Computed properties of Ta2Ga3 (P-1)

Ta2Ga3 was derived from V2Al3 (C2/m) by replacing Al by Ga, then replacing V by Ta.

How was it computed?
The geometry is from r2SCAN (VASP, 500 eV cutoff) under symmetry constraints. Values from the machine-learned potential PET-MAD-S 1.6 and r2SCAN-L (VASP) follow a separate relaxation.

Computing times, on virtual CPUs of a shared Intel Xeon server
Method | k-points | One run
r2SCAN (VASP) | 12×8×8 | 3.9 min on 4 CPUs
r2SCAN-L (VASP) | 12×8×8 | 2.9 min on 4 CPUs
PET-MAD-S 1.6 | n/a | under 1 s on 1 CPU
One run is the wall time to compute the 5-atom cell from scratch, at fixed geometry with those k-points, plus any analysis of its bands, orbitals and charges, which differs between methods.

To within 0.02 Å, the relaxed crystal has the higher symmetry C2/m. In a test of crystals so near a higher symmetry, about one in twenty had stopped over 1 meV per atom short of its minimum. r2SCAN-L is an orbital-free form of r2SCAN, which takes the density's Laplacian in place of the kinetic energy density. The density of states is a broadened average over interpolated bands, and can be 20% or more from the value at the Fermi level itself.

Where are the atoms?
The crystal is triclinic (P-1). Its primitive cell in POSCAR format:
Ta2Ga3
1.0
0.0003 -3.6467 0.0008
4.6728 1.8229 0.1401
0.2861 1.8224 4.7912
Ga Ta
3 2
Direct
0 0 0
0.1981 0.6031 0.7931
0.8019 0.3969 0.2069
0.4089 0.192 0.6258
0.5911 0.808 0.3742

What does the calculation predict?
Method | Formation energy (eV/atom) | Volume per atom (Å³) | Bulk modulus (GPa) | Density of states at E_F (states/eV per atom)
r2SCAN | −0.181 | 16.30 | n/a | 0.38
PET-MAD-S 1.6 | −0.200 | 16.29 | 130 | n/a
r2SCAN-L | −0.131 | 16.38 | n/a | 0.40

It has no band gap in r2SCAN, and the states at the Fermi level are mainly Ta d and Ga p.

What is known of its stability?
At 0 K, PET-MAD-S 1.6 finds it unstable, with imaginary vibration in a supercell of 80 atoms (down to 42i cm⁻¹).